C4H6N4O3Se2 (P-1)

C4H6N4O3Se2 was derived from C4H6N4O3S2 (P-1) by replacing S by Se.

How was it computed?
r2SCAN+D3(BJ): meta-GGA DFT, gave the structure
HSE06+D3(BJ): hybrid DFT, relaxed for itself

Computing times, on virtual CPUs of a shared AMD EPYC server
Method | k-points | One run
r2SCAN+D3(BJ) | 4×3×3 | 94 s on 1 CPU
r2SCAN+D4 | 4×3×3 | 35 s on 2 CPUs
HSEsol | 3×2×2 | 93 s on 2 CPUs
HSE06+D3(BJ) | 3×2×2 | 92 s on 2 CPUs
One run is the wall time to compute the 38-atom cell from scratch, at fixed geometry with those k-points, plus any analysis of its bands, orbitals and charges, which differs between methods. Semilocal runs correct the energies, forces and stresses of HSEsol and HSE06+D3(BJ) for a coarse k-mesh, and a single run's time leaves them out.

The formation energy's elemental references include diamond-cubic C. HSE06+D3(BJ): In tests on layered crystals, this functional made a layer's own lattice about 1% too small, and put the layers about 3% too close. The HSE06+D3(BJ) k-mesh is coarse, which can put its gap about 0.05 eV off.

Where are the atoms?
The crystal is triclinic, P-1 (No. 2), with a = 5.406 Å, b = 8.860 Å, c = 9.449 Å, α = 104.1°, β = 99.3°, γ = 100.7°. Its sites are H 2i (0.550, 0.839, 0.005), 2i (0.553, 0.355, 0.105), 2i (0.017, 0.778, 0.134), 2i (0.803, 0.594, 0.018), 2i (0.050, 0.592, 0.163), 2i (0.037, 0.109, 0.632); C 2i (0.578, 0.169, 0.341), 2i (0.326, 0.179, 0.530), 2i (0.265, 0.334, 0.763), 2i (0.089, 0.341, 0.869); N 2i (0.606, 0.253, 0.053), 2i (0.389, 0.046, 0.310), 2i (0.247, 0.050, 0.416), 2i (0.199, 0.200, 0.643); O 2i (0.545, 0.559, 0.226), 2i (0.032, 0.331, 0.282), 2i (0.817, 0.013, 0.115); Se 2i (0.617, 0.326, 0.522), 2i (0.783, 0.189, 0.195).

What does the calculation predict?
Band gap (eV): r2SCAN+D3(BJ) gives 3.41, HSE06+D3(BJ) gives 4.30
Formation energy (eV/atom): r2SCAN+D3(BJ) gives −0.145, HSE06+D3(BJ) gives −0.120
Volume per atom (Å³): r2SCAN+D3(BJ) gives 11.08, HSE06+D3(BJ) gives 11.27
Harmonic-mean electron mass (m_e): r2SCAN+D3(BJ) gives 2.764, HSE06+D3(BJ) gives 2.590

In r2SCAN+D3(BJ) the gap is direct; the valence edge is mainly N p and Se p.